Relaxed structures: MgPd6Ga

In MgPd6Ga, every Ga atom was replaced by Al or In. Each began in the structure of MgPd6Ga, and the atoms and the lattice relaxed within its symmetry.

MgPd6Ga (P4/mmm), relaxed in r2SCAN (our DFT code):
{"group": "P4/mmm", "cell": {"a": 3.931, "c": 7.726}, "sites": [["Ga", "1b", 0, 0, 0.5], ["Mg", "1a", 0, 0, 0], ["Pd", "1c", 0.5, 0.5, 0], ["Pd", "1d", 0.5, 0.5, 0.5], ["Pd", "4i", 0, 0.5, 0.2568]]}

MgPd6Ga (P4/mmm), relaxed in PBEsol (our DFT code):
{"group": "P4/mmm", "cell": {"a": 3.9, "c": 7.697}, "sites": [["Ga", "1b", 0, 0, 0.5], ["Mg", "1a", 0, 0, 0], ["Pd", "1c", 0.5, 0.5, 0], ["Pd", "1d", 0.5, 0.5, 0.5], ["Pd", "4i", 0, 0.5, 0.2566]]}

MgPd6Ga (P4/mmm), relaxed in vdW-DF2 (VASP):
{"group": "P4/mmm", "cell": {"a": 4.073, "c": 8.132}, "sites": [["Ga", "1b", 0, 0, 0.5], ["Mg", "1a", 0, 0, 0], ["Pd", "1c", 0.5, 0.5, 0], ["Pd", "1d", 0.5, 0.5, 0.5], ["Pd", "4i", 0, 0.5, 0.2528]]}

MgPd6Ga (P4/mmm), relaxed in r2SCAN+D3(BJ)-ATM (our DFT code):
{"group": "P4/mmm", "cell": {"a": 3.917, "c": 7.712}, "sites": [["Ga", "1b", 0, 0, 0.5], ["Mg", "1a", 0, 0, 0], ["Pd", "1c", 0.5, 0.5, 0], ["Pd", "1d", 0.5, 0.5, 0.5], ["Pd", "4i", 0, 0.5, 0.2564]]}

MgPd6Ga (P4/mmm), relaxed in HSE06 (our DFT code) (doubtful: the k-mesh, or the interpolation on it, may be too coarse):
{"group": "P4/mmm", "cell": {"a": 4.0, "c": 7.501}, "sites": [["Ga", "1b", 0, 0, 0.5], ["Mg", "1a", 0, 0, 0], ["Pd", "1c", 0.5, 0.5, 0], ["Pd", "1d", 0.5, 0.5, 0.5], ["Pd", "4i", 0, 0.5, 0.258]]}

MgPd6Ga (P4/mmm), relaxed in rev-vdW-DF2 (CP2K):
{"group": "P4/mmm", "cell": {"a": 3.952, "c": 7.792}, "sites": [["Ga", "1b", 0, 0, 0.5], ["Mg", "1a", 0, 0, 0], ["Pd", "1c", 0.5, 0.5, 0], ["Pd", "1d", 0.5, 0.5, 0.5], ["Pd", "4i", 0, 0.5, 0.2569]]}

MgPd6Al (P4/mmm), relaxed in PBEsol (our DFT code):
{"group": "P4/mmm", "cell": {"a": 3.895, "c": 7.687}, "sites": [["Al", "1b", 0, 0, 0.5], ["Mg", "1a", 0, 0, 0], ["Pd", "1c", 0.5, 0.5, 0], ["Pd", "1d", 0.5, 0.5, 0.5], ["Pd", "4i", 0, 0.5, 0.2576]]}

MgPd6Al (P4/mmm), relaxed in vdW-DF2 (VASP):
{"group": "P4/mmm", "cell": {"a": 4.083, "c": 7.964}, "sites": [["Al", "1b", 0, 0, 0.5], ["Mg", "1a", 0, 0, 0], ["Pd", "1c", 0.5, 0.5, 0], ["Pd", "1d", 0.5, 0.5, 0.5], ["Pd", "4i", 0, 0.5, 0.2582]]}

MgPd6Al (P4/mmm), relaxed in HSE06 (our DFT code):
{"group": "P4/mmm", "cell": {"a": 3.94, "c": 7.685}, "sites": [["Al", "1b", 0, 0, 0.5], ["Mg", "1a", 0, 0, 0], ["Pd", "1c", 0.5, 0.5, 0], ["Pd", "1d", 0.5, 0.5, 0.5], ["Pd", "4i", 0, 0.5, 0.259]]}

MgPd6In (P4/mmm), relaxed in PBEsol (our DFT code):
{"group": "P4/mmm", "cell": {"a": 3.944, "c": 7.854}, "sites": [["In", "1b", 0, 0, 0.5], ["Mg", "1a", 0, 0, 0], ["Pd", "1c", 0.5, 0.5, 0], ["Pd", "1d", 0.5, 0.5, 0.5], ["Pd", "4i", 0, 0.5, 0.2465]]}

MgPd6In (P4/mmm), relaxed in vdW-DF2 (VASP):
{"group": "P4/mmm", "cell": {"a": 4.123, "c": 8.288}, "sites": [["In", "1b", 0, 0, 0.5], ["Mg", "1a", 0, 0, 0], ["Pd", "1c", 0.5, 0.5, 0], ["Pd", "1d", 0.5, 0.5, 0.5], ["Pd", "4i", 0, 0.5, 0.2433]]}

MgPd6In (P4/mmm), relaxed in r2SCAN+D3(BJ)-ATM (our DFT code):
{"group": "P4/mmm", "cell": {"a": 3.958, "c": 7.885}, "sites": [["In", "1b", 0, 0, 0.5], ["Mg", "1a", 0, 0, 0], ["Pd", "1c", 0.5, 0.5, 0], ["Pd", "1d", 0.5, 0.5, 0.5], ["Pd", "4i", 0, 0.5, 0.2461]]}

MgPd6In (P4/mmm), relaxed in HSE06 (our DFT code) (doubtful: the k-mesh, or the interpolation on it, may be too coarse):
{"group": "P4/mmm", "cell": {"a": 3.93, "c": 8.123}, "sites": [["In", "1b", 0, 0, 0.5], ["Mg", "1a", 0, 0, 0], ["Pd", "1c", 0.5, 0.5, 0], ["Pd", "1d", 0.5, 0.5, 0.5], ["Pd", "4i", 0, 0.5, 0.247]]}

MgPd6In (P4/mmm), relaxed in rev-vdW-DF2 (CP2K):
{"group": "P4/mmm", "cell": {"a": 3.998, "c": 7.96}, "sites": [["In", "1b", 0, 0, 0.5], ["Mg", "1a", 0, 0, 0], ["Pd", "1c", 0.5, 0.5, 0], ["Pd", "1d", 0.5, 0.5, 0.5], ["Pd", "4i", 0, 0.5, 0.2468]]}
